Relaxed structures: C20H19NO4

Biaxial strain was applied to C20H19NO4 in the (010) plane. Positive strain is tensile. The atoms and the rest of the lattice relaxed, so that the only stress is the imposed one.

C20H19NO4 (P-1), -1.2% biaxial strain in the (010) plane, relaxed in rVV10:
{"group": "P-1", "cell": {"a": 9.134, "b": 10.014, "c": 10.686, "alpha": 69.59, "beta": 78.24, "gamma": 62.88}, "sites": [["C", "2i", 0.0328, 0.8416, 0.2452], ["C", "2i", 0.0737, 0.174, 0.9778], ["C", "2i", 0.0931, 0.8501, 0.3615], ["C", "2i", 0.0933, 0.7923, 0.0257], ["C", "2i", 0.1345, 0.1235, 0.7583], ["C", "2i", 0.1484, 0.7981, 0.1407], ["C", "2i", 0.157, 0.3042, 0.0875], ["C", "2i", 0.1851, 0.4315, 0.2278], ["C", "2i", 0.1883, 0.134, 0.8719], ["C", "2i", 0.1962, 0.7037, 0.5825], ["C", "2i", 0.2122, 0.7442, 0.9223], ["C", "2i", 0.2431, 0.3859, 0.3657], ["C", "2i", 0.2549, 0.0747, 0.6553], ["C", "2i", 0.2698, 0.5309, 0.6597], ["C", "2i", 0.3205, 0.7523, 0.1465], ["C", "2i", 0.3574, 0.1002, 0.8741], ["C", "2i", 0.376, 0.7026, 0.9313], ["C", "2i", 0.4171, 0.0405, 0.6634], ["C", "2i", 0.431, 0.7056, 0.0451], ["C", "2i", 0.469, 0.0546, 0.7731], ["H", "2i", 0.0636, 0.5314, 0.2121], ["H", "2i", 0.095, 0.776, 0.6385], ["H", "2i", 0.1033, 0.1142, 0.1846], ["H", "2i", 0.1551, 0.3564, 0.4442], ["H", "2i", 0.171, 0.7373, 0.8372], ["H", "2i", 0.1766, 0.4836, 0.6872], ["H", "2i", 0.2165, 0.064, 0.5702], ["H", "2i", 0.2544, 0.4849, 0.3782], ["H", "2i", 0.2708, 0.4622, 0.1477], ["H", "2i", 0.288, 0.7528, 0.5482], ["H", "2i", 0.3171, 0.5145, 0.753], ["H", "2i", 0.3634, 0.2843, 0.3802], ["H", "2i", 0.3649, 0.7537, 0.2332], ["H", "2i", 0.3713, 0.4622, 0.6012], ["H", "2i", 0.3967, 0.1103, 0.9585], ["H", "2i", 0.4016, 0.9738, 0.2229], ["H", "2i", 0.438, 0.3314, 0.9481], ["H", "2i", 0.4647, 0.6648, 0.8517], ["H", "2i", 0.4908, 0.9984, 0.4139], ["N", "2i", 0.1254, 0.1811, 0.0913], ["O", "2i", 0.1169, 0.9616, 0.3612], ["O", "2i", 0.1247, 0.7178, 0.4637], ["O", "2i", 0.1697, 0.2975, 0.2153], ["O", "2i", 0.1752, 0.4025, 0.9859]]}

C20H19NO4 (P-1), -3.6% biaxial strain in the (010) plane, other dimensions held, relaxed in rVV10:
{"group": "P-1", "cell": {"a": 8.912, "b": 9.789, "c": 10.427, "alpha": 99.27, "beta": 101.76, "gamma": 116.28}, "sites": [["C", "2i", 0.0422, 0.2607, 0.9233], ["C", "2i", 0.0477, 0.1408, 0.3666], ["C", "2i", 0.0506, 0.2002, 0.1449], ["C", "2i", 0.0657, 0.2913, 0.5809], ["C", "2i", 0.0784, 0.7525, 0.8481], ["C", "2i", 0.0839, 0.6976, 0.0671], ["C", "2i", 0.1139, 0.2093, 0.028], ["C", "2i", 0.1219, 0.1513, 0.2497], ["C", "2i", 0.1434, 0.7027, 0.9507], ["C", "2i", 0.1559, 0.4659, 0.657], ["C", "2i", 0.2512, 0.1757, 0.0241], ["C", "2i", 0.2564, 0.114, 0.245], ["C", "2i", 0.3245, 0.056, 0.3465], ["C", "2i", 0.326, 0.1314, 0.131], ["C", "2i", 0.3768, 0.6107, 0.3821], ["C", "2i", 0.3915, 0.5601, 0.2424], ["C", "2i", 0.4549, 0.0198, 0.3362], ["C", "2i", 0.4628, 0.3107, 0.9077], ["C", "2i", 0.4662, 0.099, 0.1286], ["C", "2i", 0.4714, 0.9558, 0.772], ["H", "2i", 0.0775, 0.7607, 0.4629], ["H", "2i", 0.0914, 0.2197, 0.6435], ["H", "2i", 0.0936, 0.2712, 0.8374], ["H", "2i", 0.1068, 0.4808, 0.7435], ["H", "2i", 0.1251, 0.7546, 0.7593], ["H", "2i", 0.1285, 0.5338, 0.5903], ["H", "2i", 0.1365, 0.6575, 0.1475], ["H", "2i", 0.2177, 0.1201, 0.8125], ["H", "2i", 0.239, 0.664, 0.943], ["H", "2i", 0.27, 0.0393, 0.4313], ["H", "2i", 0.272, 0.5237, 0.1594], ["H", "2i", 0.272, 0.5092, 0.3998], ["H", "2i", 0.299, 0.5166, 0.6982], ["H", "2i", 0.3453, 0.7077, 0.3899], ["H", "2i", 0.3675, 0.9844, 0.7767], ["H", "2i", 0.42, 0.4612, 0.2325], ["H", "2i", 0.4789, 0.8837, 0.955], ["H", "2i", 0.4967, 0.0296, 0.5901], ["H", "2i", 0.4998, 0.6511, 0.4632], ["N", "2i", 0.31, 0.1845, 0.9071], ["O", "2i", 0.086, 0.9753, 0.633], ["O", "2i", 0.1383, 0.2777, 0.4676], ["O", "2i", 0.4168, 0.5906, 0.9902], ["O", "2i", 0.4614, 0.3055, 0.7754]]}
